Magnetic moments of SmCo2Zn (P63/mmc)

The starting structure is Materials Project mp-1208993.

Method
VASP relaxed the atoms and the lattice in PBE, with PBE PAW potentials (Co, Zn, Sm_3), a 520 eV cutoff, Gaussian smearing of 0.1 eV and 6×6×2 k-points along the computed cell's own vectors. The spins are collinear and spin–orbit coupling is left out, so no moment has an orbital part. An atom's moment is the part within a sphere round it, so the atoms' moments needn't add up to the cell's. In a test, such moments on V to Ni lay typically 0.2 to 0.4 μB from measured ordered moments. In a test, a search of spin orders like the one below ended with antiparallel spins for three in four known antiferromagnets, and with parallel ones for seven in eight ferromagnets.

Computing times, on virtual CPUs of a shared Intel Xeon server
Method | k-points | Work | Runs | Total CPU time
PBE (VASP) | 6×6×2 | 1 cell of 24 atoms, relaxed | 6 | 22 h
A total includes any relaxation, mostly from another method's geometry, and further runs for band edges, spin states, other properties or references, whose cells and meshes can differ.

The 4f electrons of Sm are frozen in the core, as in Sm³⁺, so no computed moment includes theirs. By Hund's rules the free ion has 0.71 μB, from spin and orbit together, and a crystal's field can lower that. The PBE formation energy is against the pure elements, each relaxed by the same method, and has no fitted corrections. In a test on known compounds, such values lay typically 0.05 eV per atom from measured enthalpies, and over 0.18 in one case of ten. It doesn't show whether the crystal is stable against other compounds.

Structure
The crystal is hexagonal (P63/mmc). Its 24-atom cell in JSON:
{"lattice_angstrom": [[5.1213, 0.0, 0.0], [-2.5607, 4.4352, 0.0], [0.0, 0.0, 16.8412]], "species": ["Co", "Co", "Co", "Co", "Co", "Co", "Co", "Co", "Co", "Co", "Co", "Co", "Zn", "Zn", "Zn", "Zn", "Zn", "Zn", "Sm", "Sm", "Sm", "Sm", "Sm", "Sm"], "fractional": [[0.1683, 0.3366, 0.1276], [0.8317, 0.6634, 0.8724], [0.6634, 0.8317, 0.1276], [0.8317, 0.6634, 0.6276], [0.3366, 0.1683, 0.8724], [0.1683, 0.3366, 0.3724], [0.1683, 0.8317, 0.1276], [0.3366, 0.1683, 0.6276], [0.8317, 0.1683, 0.8724], [0.6634, 0.8317, 0.3724], [0.8317, 0.1683, 0.6276], [0.1683, 0.8317, 0.3724], [0.0, 0.0, 0.25], [0.0, 0.0, 0.75], [0.3333, 0.6667, 0.25], [0.6667, 0.3333, 0.75], [0.0, 0.0, 0.0], [0.0, 0.0, 0.5], [0.3333, 0.6667, 0.5458], [0.6667, 0.3333, 0.4542], [0.6667, 0.3333, 0.0458], [0.3333, 0.6667, 0.9542], [0.3333, 0.6667, 0.75], [0.6667, 0.3333, 0.25]]}

Spin moments in μB, without the 4f electrons of Sm, in the same order of atoms:
PBE: 1.19 −1.19 1.19 −1.19 −1.19 1.19 1.19 −1.19 −1.19 1.19 −1.19 1.19 −0.02 0.02 −0.02 0.02 0.00 0.00 0.12 −0.12 −0.12 0.12 0.12 −0.12

Results
Property | Method and value
Net spin moment of the 24-atom cell, without the 4f electrons of Sm | PBE gives 0.00 μB
Formation energy | PBE gives −0.168 eV/atom
Volume | PBE gives 15.94 Å³ per atom

In PBE the state given has antiparallel spins that cancel, and no gap or one of under 0.1 eV. Its spins started with sizes of 2.5 μB on Co. The crystal was first relaxed from a start with parallel spins, and two other patterns of signs were then tried at that geometry. The lower lay 2 meV per atom of Co below the first state, so it was relaxed in its turn and is the one given. The first had parallel spins, with a net moment of 11.06 μB for this cell. So small a difference leaves the true order open. The relaxation kept the symmetry of the atoms and their starting spins. Any distortions of under 0.02 Å were then averaged out.